ZrPd2Sn (P63/mmc)

This crystal was derived from ZrPd2In (P63/mmc) by replacing In by Sn.

How was it computed?
We optimised the atoms and lattice with plane-wave r2SCAN, keeping the symmetry. For comparison we relaxed it with the hybrid HSE06 and PBEsol.

Computing times, on virtual CPUs of a shared AMD EPYC server
Method | k-points | One run
r2SCAN | 10×10×5 | 49 s on 1 CPU
PBEsol | 10×10×5 | 32 s on 1 CPU
r2SCAN+rVV10 | 10×10×5 | 36 s on 1 CPU
HSE06 | 8×8×4 | 69 s on 6 CPUs
One run is the wall time to compute the 8-atom cell from scratch, at fixed geometry with those k-points, plus any analysis of its bands, orbitals and charges, which differs between methods.

The resistivity is only the part that phonons cause in a perfect, ordered crystal, by the Boltzmann equation with harmonic phonons and no thermal expansion. In tests, half of 74 compounds measured 1.1 to 2 times r2SCAN's value, or 1.2 to 2.1 times PBEsol's, in part from their defects. A quarter measured more, carbides often several times as much, and a few about a third less than was computed. The mean over directions is the inverse of the mean conductivity, and is near a polycrystal's value. HSE06 tends to make a metal's bands too wide and its moments too large, so a GGA is often nearer to measurement.

Where are the atoms?
The crystal is hexagonal (P63/mmc). Its primitive cell in fractional coordinates:
a, b, c = 4.48, 4.48, 8.543 Å; α, β, γ = 90°, 90°, 120°
Zr 0.3333 0.6667 0.25
Zr 0.6667 0.3333 0.75
Pd 0.3333 0.6667 0.589
Pd 0.6667 0.3333 0.411
Pd 0.6667 0.3333 0.089
Pd 0.3333 0.6667 0.911
Sn 0 0 0
Sn 0 0 0.5

What does the calculation predict?
Formation energy (eV/atom): r2SCAN gives −0.734, HSE06 gives −0.874, PBEsol gives −0.753
Volume per atom (Å³): r2SCAN gives 18.56, HSE06 gives 18.44, PBEsol gives 18.17
Resistivity from phonons at 300 K (mean over directions), in μΩ cm: r2SCAN gives 45.1, PBEsol gives 40.8
Bulk modulus (GPa): PBEsol gives 159

It has no band gap in r2SCAN, and the states at the Fermi level are mainly Zr d and Pd d. It has none in HSE06 either.

What has been measured?
A sample of this composition has been made, with a cell that fits Fm-3m (Su et al., 2022).

What is known of its stability?
At 0 K, r2SCAN finds no imaginary vibration in a supercell of 144 atoms.